Relaxed structures: TiIrPd2Si4

In TiIrPd2Si4, every Pd atom was replaced by Co, Ni or Ru. Each began in the structure of TiIrPd2Si4, and the atoms and the lattice relaxed within its symmetry.

TiIrNi2Si4 (Pm), held on the lattice of TiIrPd2Si4, relaxed in PBEsol (VASP):
{"group": "Pm", "cell": {"a": 5.191, "b": 3.874, "c": 6.144, "beta": 114.02}, "sites": [["Ir", "1b", 0.6791, 0.5, 0.3103], ["Ni", "1a", 0.3057, 0, 0.6676], ["Ni", "1a", 0.9895, 0, 0.1863], ["Si", "1a", 0.4067, 0, 0.1034], ["Si", "1a", 0.7278, 0, 0.5957], ["Si", "1b", 0.2162, 0.5, 0.4007], ["Si", "1b", 0.6006, 0.5, 0.8821], ["Ti", "1b", 0.0744, 0.5, 0.854]]}
